Relaxed structures: InGaBAs3

In InGaBAs3, one As atom in 15 (next to 2 B) was replaced by C, P or Ge. All runs used one cell of 30 atoms, in which the atoms and the lattice relaxed.

InGaBAs3 (Imm2), relaxed in PBEsol:
{"group": "Imm2", "cell": {"a": 3.826, "b": 3.832, "c": 17.146}, "sites": [["As", "2b", 0, 0.5, 0.0977], ["As", "2b", 0, 0.5, 0.4264], ["As", "2b", 0, 0.5, 0.7257], ["B", "2a", 0, 0, 0.6623], ["Ga", "2a", 0, 0, 0.011], ["In", "2a", 0, 0, 0.3268]]}

InGaBAs3 (Imm2), relaxed in r2SCAN+D3(BJ):
{"group": "Imm2", "cell": {"a": 3.827, "b": 3.828, "c": 17.125}, "sites": [["As", "2b", 0, 0.5, 0.0968], ["As", "2b", 0, 0.5, 0.4266], ["As", "2b", 0, 0.5, 0.7265], ["B", "2a", 0, 0, 0.6622], ["Ga", "2a", 0, 0, 0.0106], ["In", "2a", 0, 0, 0.3272]]}

C substituting for As (next to 2 B) in InGaBAs3 (Imm2), 1 in 15, relaxed in r2SCAN:
30
Lattice="7.5403 -3.9018 0.0147 3.7643 7.7913 -0.0361 -5.6554 -1.9836 8.4269" pbc="T T T"
Ga 7.64 3.915 0.098
Ga 0.04 -0.044 0.165
Ga 3.685 3.856 0.154
Ga 3.806 -0.002 0.254
Ga 7.419 0.004 0.318
As 0.002 1.874 1.647
As 3.733 5.796 1.603
As 3.785 -2.018 1.669
As 3.833 2.011 1.733
As 7.481 2.049 1.69
B 5.648 2.868 2.707
B 1.862 5.806 2.718
B 5.682 -2.179 2.824
B 1.88 1.936 2.75
B 1.894 -2.245 2.859
C 5.642 4.119 3.6
As 5.682 -0.318 3.746
As -1.908 -0.148 3.848
As 1.892 -0.073 3.803
As 1.859 3.863 3.79
In 4.003 3.898 5.214
In 3.5 -3.882 5.303
In 3.837 -0.136 5.536
In 0.013 -0.054 5.586
In -0.043 3.822 5.564
As 3.865 1.96 7.006
As -0.002 -2.09 7.144
As -3.741 -1.893 7.121
As 3.622 -2.065 7.207
As -0.008 1.891 7.223

C substituting for As (next to 2 B) in InGaBAs3 (Imm2), 1 in 15, relaxed in PBEsol:
30
Lattice="7.4867 -3.8858 0.0083 3.7378 7.7599 -0.0287 -5.6177 -1.9667 8.3949" pbc="T T T"
Ga 7.588 3.901 0.099
Ga 0.043 -0.049 0.163
Ga 3.659 3.834 0.17
Ga 3.784 0.004 0.268
Ga 7.354 0.011 0.338
As 3.71 5.774 1.618
As 3.757 -2.01 1.674
As 0.003 1.857 1.653
As 7.415 2.048 1.709
As 3.819 1.998 1.761
B 1.866 1.915 2.748
B 5.608 2.859 2.707
B 1.847 5.774 2.72
B 1.875 -2.213 2.849
B 5.642 -2.187 2.806
C 5.6 4.122 3.584
As 5.643 -0.295 3.666
As -1.891 -0.154 3.832
As 1.884 -0.082 3.77
As 1.832 3.841 3.768
In 3.978 3.889 5.18
In 3.461 -3.842 5.269
In 3.832 -0.134 5.504
In -0.068 3.831 5.54
In 0.023 -0.053 5.569
As 3.839 1.961 6.965
As -0.005 -2.091 7.111
As -3.707 -1.857 7.085
As 3.585 -2.047 7.183
As -0.015 1.897 7.188

C substituting for As (next to 2 B) in InGaBAs3 (Imm2), 1 in 15, relaxed in r2SCAN+D3(BJ):
30
Lattice="7.5021 -3.8804 0.0125 3.7456 7.7493 -0.034 -5.628 -1.9705 8.3933" pbc="T T T"
Ga 7.604 3.894 0.098
Ga 0.041 -0.045 0.165
Ga 3.665 3.832 0.156
Ga 3.787 -0.001 0.255
Ga 7.381 0.007 0.316
As 0.002 1.864 1.639
As 3.715 5.764 1.598
As 3.766 -2.005 1.661
As 3.817 1.996 1.73
As 7.441 2.037 1.685
B 1.87 1.922 2.741
B 5.62 2.841 2.697
B 1.851 5.773 2.71
B 1.881 -2.232 2.846
B 5.653 -2.161 2.808
C 5.614 4.093 3.59
As 5.655 -0.296 3.718
As -1.899 -0.143 3.832
As 1.881 -0.072 3.787
As 1.849 3.842 3.776
In 3.985 3.876 5.194
In 3.478 -3.859 5.281
In 3.822 -0.131 5.51
In -0.047 3.809 5.541
In 0.011 -0.052 5.566
As 3.845 1.952 6.979
As -0.005 -2.081 7.115
As -3.72 -1.876 7.094
As 3.602 -2.051 7.176
As -0.009 1.885 7.196

P substituting for As (next to 2 B) in InGaBAs3 (Imm2), 1 in 15, relaxed in r2SCAN:
30
Lattice="7.679 -3.8316 0 3.8389 7.6619 0 -5.7589 -1.9152 8.5741" pbc="T T T"
Ga 0.01 -0.009 0.191
Ga 3.839 0 0.19
Ga 7.668 0.008 0.191
Ga 3.816 3.821 0.169
Ga 7.702 3.841 0.169
As 3.838 -1.924 1.671
As 7.679 -1.916 1.666
As 3.84 1.924 1.671
As 7.683 1.936 1.667
As 3.835 5.725 1.667
B 1.917 -2.01 2.811
B 5.762 -1.902 2.781
B 1.917 1.901 2.781
B 5.761 2.01 2.811
B 1.919 5.746 2.781
As -1.929 0.01 3.893
As 1.91 -0.041 3.891
As 5.769 0.041 3.891
As 1.928 3.821 3.893
P 5.759 3.831 3.856
In 3.784 -3.83 5.564
In -0.009 0 5.623
In 3.839 0 5.606
In 0.009 3.831 5.623
In 3.895 3.83 5.564
As -3.838 -1.895 7.312
As -0.001 -1.936 7.312
As 3.816 -1.926 7.301
As 0 1.916 7.332
As 3.863 1.926 7.301

P substituting for As (next to 2 B) in InGaBAs3 (Imm2), 1 in 15, relaxed in PBEsol:
30
Lattice="7.6402 -3.8129 0 3.8195 7.6246 0 -5.7298 -1.9058 8.5496" pbc="T T T"
Ga 0.011 -0.01 0.197
Ga 3.82 0 0.195
Ga 7.629 0.01 0.197
Ga 3.794 3.8 0.173
Ga 7.665 3.824 0.173
As 3.819 -1.915 1.684
As 7.64 -1.907 1.677
As 3.821 1.914 1.684
As 7.644 1.928 1.679
As 3.816 5.696 1.679
B 1.908 -2.003 2.806
B 5.733 -1.889 2.776
B 1.907 1.889 2.776
B 5.732 2.003 2.806
B 1.91 5.718 2.776
P 5.73 3.812 3.83
As -1.919 0.011 3.868
As 1.898 -0.044 3.867
As 5.742 0.043 3.867
As 1.918 3.801 3.868
In 3.761 -3.811 5.537
In 3.879 3.81 5.537
In -0.01 -0.001 5.602
In 3.82 0 5.581
In 0.01 3.813 5.602
As -3.818 -1.882 7.287
As -0.001 -1.93 7.287
As 3.795 -1.918 7.275
As 0 1.906 7.309
As 3.845 1.917 7.275

P substituting for As (next to 2 B) in InGaBAs3 (Imm2), 1 in 15, relaxed in r2SCAN+D3(BJ):
30
Lattice="7.6418 -3.8122 0 3.8203 7.6234 0 -5.7311 -1.9056 8.5418" pbc="T T T"
Ga 0.01 -0.009 0.19
Ga 3.821 0 0.189
Ga 7.631 0.009 0.19
Ga 3.797 3.801 0.169
Ga 7.665 3.822 0.169
As 3.82 -1.914 1.666
As 7.642 -1.906 1.66
As 3.822 1.914 1.666
As 7.646 1.926 1.661
As 3.816 5.697 1.661
B 1.908 -2 2.8
B 5.734 -1.891 2.771
B 1.908 1.891 2.771
B 5.734 1.999 2.8
B 1.91 5.718 2.77
P 5.731 3.811 3.84
As -1.92 0.01 3.877
As 1.9 -0.041 3.876
As 5.741 0.041 3.876
As 1.919 3.802 3.877
In 3.764 -3.811 5.542
In 3.877 3.811 5.542
In -0.01 0 5.602
In 3.821 0 5.584
In 0.01 3.812 5.602
As -3.819 -1.885 7.285
As -0.001 -1.927 7.285
As 3.798 -1.917 7.274
As 0 1.906 7.305
As 3.844 1.916 7.274

Ge substituting for As (next to 2 B) in InGaBAs3 (Imm2), 1 in 15, relaxed in r2SCAN:
30
Lattice="7.5811 -3.8559 0 3.7883 7.7071 0 -5.6847 -1.9256 8.6822" pbc="T T T"
Ga -0.009 -0.004 0.186
Ga 3.79 -0.001 0.192
Ga 7.59 0.002 0.186
Ga 7.578 3.849 0.209
Ga 3.791 3.856 0.209
As 3.793 -1.917 1.675
As 7.581 -1.929 1.676
As 3.788 1.915 1.675
As 7.583 1.911 1.677
As 3.786 5.794 1.677
B 1.891 -1.923 2.822
B 5.681 -1.931 2.816
B 1.899 1.929 2.816
B 5.689 1.921 2.822
B 1.894 5.781 2.811
Ge 5.684 3.853 3.834
As -1.935 -0.003 3.925
As 1.883 0.011 3.921
As 5.697 -0.013 3.921
As 1.934 3.857 3.925
In 3.69 -3.855 5.706
In -0.024 -0.002 5.701
In 3.79 -0.001 5.697
In 0.023 3.856 5.701
In 3.89 3.854 5.706
As -3.788 -1.925 7.407
As -0.002 -1.928 7.407
As 3.806 -1.931 7.406
As 0 1.927 7.41
As 3.775 1.929 7.406

Ge substituting for As (next to 2 B) in InGaBAs3 (Imm2), 1 in 15, relaxed in PBEsol:
30
Lattice="7.5342 -3.8376 0 3.7648 7.6703 0 -5.6495 -1.9163 8.6679" pbc="T T T"
Ga -0.01 -0.003 0.189
Ga 3.767 -0.001 0.193
Ga 7.543 0.001 0.189
Ga 3.771 3.84 0.217
Ga 7.527 3.829 0.217
As 3.768 -1.906 1.688
As 7.534 -1.92 1.69
As 3.765 1.904 1.688
As 7.535 1.898 1.692
As 3.764 5.77 1.692
B 1.881 -1.9 2.816
B 5.646 -1.924 2.817
B 1.887 1.922 2.817
B 5.652 1.898 2.816
B 1.882 5.753 2.814
Ge 5.649 3.834 3.803
As -1.929 -0.004 3.91
As 1.872 0.014 3.904
As 5.661 -0.016 3.904
As 1.928 3.84 3.91
In 3.655 -3.836 5.689
In -0.027 -0.002 5.684
In 3.767 -0.001 5.685
In 0.026 3.838 5.684
In 3.878 3.834 5.689
As -3.765 -1.916 7.389
As -0.001 -1.919 7.389
As 3.786 -1.924 7.392
As 0 1.918 7.392
As 3.747 1.922 7.392

Ge substituting for As (next to 2 B) in InGaBAs3 (Imm2), 1 in 15, relaxed in r2SCAN+D3(BJ):
30
Lattice="7.5421 -3.8371 0 3.7687 7.6693 0 -5.6554 -1.9161 8.6497" pbc="T T T"
Ga -0.009 -0.003 0.186
Ga 3.771 -0.001 0.191
Ga 7.551 0.001 0.186
Ga 3.772 3.838 0.21
Ga 7.538 3.829 0.21
As 3.773 -1.907 1.67
As 7.542 -1.92 1.671
As 3.769 1.905 1.67
As 7.544 1.9 1.672
As 3.766 5.767 1.672
B 1.882 -1.911 2.811
B 5.652 -1.923 2.807
B 1.889 1.921 2.807
B 5.66 1.909 2.811
B 1.884 5.752 2.803
Ge 5.655 3.834 3.818
As -1.926 -0.004 3.911
As 1.874 0.012 3.905
As 5.668 -0.014 3.905
As 1.925 3.839 3.911
In 3.67 -3.837 5.684
In -0.024 -0.002 5.678
In 3.771 -0.001 5.675
In 0.023 3.837 5.678
In 3.872 3.835 5.684
As -3.768 -1.916 7.379
As -0.002 -1.918 7.379
As 3.787 -1.922 7.379
As 0 1.918 7.382
As 3.754 1.92 7.379
